Hexagonal LaAl3C3 from first principles

This crystal was modelled from ScAl3C3 (P63/mmc) by replacing Sc by La.

PBEsol: plane-wave DFT (VASP), gave the structure
PET-MAD-S 1.6: machine-learned potential, relaxed for itself
r2SCAN+rVV10: meta-GGA DFT (VASP), at the PBEsol geometry

Computing times, on virtual CPUs of a shared server
Method | k-points | One run
PBEsol (VASP) | 11×11×2 | 4.1 min on 1 CPU
r2SCAN+rVV10 (VASP) | 11×11×2 | 31 min on 4 CPUs
PET-MAD-S 1.6 | n/a | under 1 s on 1 CPU
One run is the wall time to compute the 14-atom cell from scratch, at fixed geometry with those k-points, plus any analysis of its bands, orbitals and charges, which differs between methods.

A machine-learned potential finds that this structure, once disturbed, distorts and gains at least 6 meV per atom. The density of states is a broadened average over interpolated bands, and can be 20% or more from the value at the Fermi level itself. The formation energy's elemental references include diamond-cubic C.

data_LaAl3C3
_symmetry_space_group_name_H-M 'P63/mmc'
_symmetry_Int_Tables_number 194
_cell_length_a 3.473
_cell_length_b 3.473
_cell_length_c 17.832
_cell_angle_alpha 90
_cell_angle_beta 90
_cell_angle_gamma 120
loop_
_atom_site_label
_atom_site_fract_x
_atom_site_fract_y
_atom_site_fract_z
C1 0.3333 0.6667 0.25
C2 0.6667 0.3333 0.1
Al1 0.3333 0.6667 0.1378
Al2 0.6667 0.3333 0.25
La1 0 0 0

Property | PBEsol | PET-MAD-S 1.6 | r2SCAN+rVV10
Formation energy (eV/atom) | −0.176 | −0.310 | n/a
Volume per atom (Å³) | 13.30 | 13.44 | n/a
Bulk modulus (GPa) | 149 | 139 | n/a
Density of states within 0.4 eV of E_F (states/eV per atom) | 0.18 | n/a | 0.12
Shear modulus (GPa) | 119 | 114 | n/a
Debye temperature from elasticity (K) | 706 | 694 | n/a

It has no band gap in PBEsol, and the states at the Fermi level are mainly C p and La d. PBEsol in the program GPAW has no result, as it didn't converge within the allowed steps.

At 0 K, PET-MAD-S 1.6 finds it unstable, with imaginary vibration at the zone centre (down to 95i cm⁻¹).